Al2SeSBrCl (Pm)

Al2SeSBrCl was derived from AlSCl (P3m1) by replacing 50% of the S by Se in an ordered pattern, then making a 1 + 1 superlattice of Cl and Br (100) planes ({0001} on the underlying hexagonal axes).

How was it computed?
Structure relaxed by HSE06+D3 in the program VASP. Also run on that structure: G0W0@HSE06 (VASP).

Computing times, on virtual CPUs of a shared Intel Xeon server
Method | k-points | One run
HSE06+D3 (VASP) | 3×2×1 | 3.4 min on 1 CPU
r2SCAN+D3(BJ) (VASP) | 6×4×2 | 3 min on 2 CPUs
TPSS (VASP) | 6×4×2 | 5.2 min on 1 CPU
mTASK (VASP) | 6×4×2 | 3.7 min on 1 CPU
CAM-B3LYP (VASP) | 4×2×1 | 2.7 min on 2 CPUs
G0W0@HSE06 (VASP) | 3×2×1 | 7.7 min on 16 CPUs
evGW0@r2SCAN (VASP) | 3×2×1 | 8.4 min on 4 CPUs
G0W0+BSE (VASP) | 6×4×2 | 37 min on 16 CPUs
One run is the wall time to compute the 12-atom cell from scratch, at fixed geometry with those k-points, plus any analysis of its bands, orbitals and charges, which differs between methods. Semilocal runs correct the energies, forces and stresses of HSE06+D3 (VASP) for a coarse k-mesh, and a single run's time leaves them out. The time of a method with +BSE in its name includes its semilocal bands and screening, but not the run whose gap it borrows.

The G0W0@HSE06 gap is rough, as its basis and k-mesh aren't fully converged. Optical values are for the mean permittivity over polarisations, from direct transitions, broadened by 0.1 eV or more, and lack excitons, local fields and phonons. They have a k-mesh of their own, which can leave them a few per cent off. For G0W0@HSE06 they come from the transitions of r2SCAN+D3(BJ), all moved by the difference between the direct gaps, which can jump by a few tenths of an eV where that gap changes its k-point or its bands. For HSE06+D3 they come from its own bands, often on a coarser mesh. The onset of absorption is not the band gap. In tests on known crystals, it was typically 23% too low in PBEsol and 8% too low in r2SCAN, but 9% too high with the hybrid HSE06. HSE06+D3 (VASP): In tests on layered crystals, this functional mostly had a layer's own lattice within 1%, but put the layers 2 to 3% too far apart. The HSE06+D3 k-mesh is coarse, which can put its gap about 0.1 eV off.

Where are the atoms?
The crystal is monoclinic (Pm). Its primitive cell in extended XYZ format, in Å:
12
Lattice="3.7187 0 0 0 6.4366 0.0025 0 -0.0049 13.0789" pbc="T T T"
Al 0 6.4 13.047
Al 0 6.402 6.632
Al 1.859 3.242 13.039
Al 1.859 3.244 6.625
Se 1.859 1.073 1.057
Se 1.859 1.07 7.727
S 0 4.288 0.877
S 0 4.286 7.548
Br 0 0.001 4.4
Br 1.859 3.22 4.394
Cl 0 -0.002 10.968
Cl 1.859 3.218 10.963

What is known of its stability?
At 0 K, rev-vdW-DF2 in the program VASP finds no imaginary vibration at the zone centre.

What does the calculation predict?
Property | HSE06+D3 | G0W0@HSE06
Band gap (eV) | 3.62 | 4.74
Volume per atom (Å³) | 26.09 | n/a
Onset of strong absorption (10 per μm), in eV | 5.42 | 6.48

In HSE06+D3 the gap is direct in this ordered cell; the valence edge is mainly Br p. The self-consistent evGW0@r2SCAN in the program VASP gives a band gap of 4.75 eV. CAM-B3LYP typically makes a semiconductor's gap 2.5 eV too wide. The hybrid CAM-B3LYP in the program VASP disagrees on the band gap, giving 6.63 eV. The machine-learned potential PET-OMAD-S+D3(BJ) disagrees on the volume per atom, giving 23.87 Å³. Excitons were added by the Bethe-Salpeter equation (G0W0+BSE, in VASP), on r2SCAN bands moved rigidly to the gap of G0W0@HSE06. The equation's k-mesh and limited bands can put its refractive index 5% off, or 10% near the absorption edge. Too narrow a borrowed gap puts the excitons too low by as much, and an index too high. In G0W0+BSE, the mean refractive index at 589 nm is 2.02.